Relaxed structures: Cs2NaScCl6

The Na and Sc atoms of Cs2NaScCl6 were arranged in different patterns on the sites that they share. All patterns used one cell of 20 atoms with 4 of these sites, and the atoms and the lattice relaxed.

Cs2NaScCl6 (P4/mmm), P4/mmm order with 67% unlike pairs, relaxed in HSE06:
{"group": "P4/mmm", "cell": {"a": 7.586, "c": 5.233}, "sites": [["Cl", "1b", 0, 0, 0.5], ["Cl", "1d", 0.5, 0.5, 0.5], ["Cl", "4j", 0.2718, 0.2718, 0], ["Cs", "2e", 0, 0.5, 0.5], ["Na", "1a", 0, 0, 0], ["Sc", "1c", 0.5, 0.5, 0]]}

Cs2NaScCl6 (P4/mmm), P4/mmm order with 67% unlike pairs, relaxed in PBEsol:
{"group": "P4/mmm", "cell": {"a": 7.424, "c": 5.163}, "sites": [["Cl", "1b", 0, 0, 0.5], ["Cl", "1d", 0.5, 0.5, 0.5], ["Cl", "4j", 0.2686, 0.2686, 0], ["Cs", "2e", 0, 0.5, 0.5], ["Na", "1a", 0, 0, 0], ["Sc", "1c", 0.5, 0.5, 0]]}

Cs2NaScCl6 (P4/mmm), P4/mmm order with 67% unlike pairs, relaxed in r2SCAN:
{"group": "P4/mmm", "cell": {"a": 7.488, "c": 5.218}, "sites": [["Cl", "1b", 0, 0, 0.5], ["Cl", "1d", 0.5, 0.5, 0.5], ["Cl", "4j", 0.2687, 0.2687, 0], ["Cs", "2e", 0, 0.5, 0.5], ["Na", "1a", 0, 0, 0], ["Sc", "1c", 0.5, 0.5, 0]]}

Cs2NaScCl6 (P4/mmm), P4/mmm order with 33% unlike pairs, relaxed in HSE06:
{"group": "P4/mmm", "cell": {"a": 5.231, "c": 11.161}, "sites": [["Cl", "2e", 0, 0.5, 0.5], ["Cl", "2f", 0, 0.5, 0], ["Cl", "2g", 0, 0, 0.2857], ["Cs", "2h", 0.5, 0.5, 0.206], ["Na", "1a", 0, 0, 0], ["Sc", "1b", 0, 0, 0.5]]}

Cs2NaScCl6 (P4/mmm), P4/mmm order with 33% unlike pairs, relaxed in PBEsol:
{"group": "P4/mmm", "cell": {"a": 5.166, "c": 10.778}, "sites": [["Cl", "2e", 0, 0.5, 0.5], ["Cl", "2f", 0, 0.5, 0], ["Cl", "2g", 0, 0, 0.2792], ["Cs", "2h", 0.5, 0.5, 0.2081], ["Na", "1a", 0, 0, 0], ["Sc", "1b", 0, 0, 0.5]]}

Cs2NaScCl6 (P4/mmm), P4/mmm order with 33% unlike pairs, relaxed in r2SCAN:
{"group": "P4/mmm", "cell": {"a": 5.219, "c": 10.834}, "sites": [["Cl", "2e", 0, 0.5, 0.5], ["Cl", "2f", 0, 0.5, 0], ["Cl", "2g", 0, 0, 0.2792], ["Cs", "2h", 0.5, 0.5, 0.2111], ["Na", "1a", 0, 0, 0], ["Sc", "1b", 0, 0, 0.5]]}
